Computed properties of PdPtBi2O8 (P2/m)

PdPtBi2O8 was derived from NiPtBi2O8 (P2/m) by replacing Ni by Pd.

Structure relaxed by PBEsol in the program VASP. Also run on that structure: r2SCAN (VASP). Relaxed separately: the machine-learned potential PET-OMat-S.

Computing times, on virtual CPUs of a shared Intel Xeon server
Method | k-points | One run
PBEsol (VASP) | 7×5×7 | not given
r2SCAN (VASP) | 7×5×7 | not given
HSE06 (VASP) | 4×3×4 | not given
PET-OMat-S | n/a | under 1 s on 1 CPU
PBEsol+DMFT (w2dynamics) | 8×8×6 | 9.4 min on 8 CPUs
One run is the wall time to compute the 12-atom cell from scratch, at fixed geometry with those k-points, plus any analysis of its bands, orbitals and charges, which differs between methods. DMFT's k-points and times are for primitive cells, which can have fewer atoms, and one run covers its bands and all the iterations of its loop.

The density of states is a broadened average over interpolated bands, and can be 20% or more from the value at the Fermi level itself.

data_PdPtBi2O8
_symmetry_space_group_name_H-M 'P2/m'
_symmetry_Int_Tables_number 10
_cell_length_a 4.765
_cell_length_b 6.67
_cell_length_c 4.843
_cell_angle_alpha 90
_cell_angle_beta 90.63
_cell_angle_gamma 90
loop_
_atom_site_label
_atom_site_fract_x
_atom_site_fract_y
_atom_site_fract_z
O1 0.2265 0 0.1909
O2 0.2305 0.5 0.1899
O3 0.3019 0.2526 0.6497
Pd1 0.5 0 0.5
Pt1 0.5 0.5 0.5
Bi1 0 0.2488 0

At 0 K, PET-OMat-S finds no imaginary vibration in a supercell of 48 atoms.

Property | Method and value
Formation energy (eV/atom) | PBEsol gives −0.772
Volume per atom (Å³) | PBEsol gives 12.83, PET-OMat-S gives 13.37
Bulk modulus (GPa) | PET-OMat-S gives 150
Density of states within 0.4 eV of E_F (states/eV per atom) | PBEsol gives 0.40, r2SCAN gives 0.33

It has no band gap in PBEsol. Dynamical mean-field theory (PBEsol+DMFT in w2dynamics; U = 5.2 eV and J = 0.7 eV on Pd d; a static U of 8 eV on O p) describes the paramagnet at 600 K. Such results depend on U and J, and some true Mott insulators stay metals. The paramagnet is a Fermi liquid. It has a mass enhancement of 1.1 and no large unscreened d moment.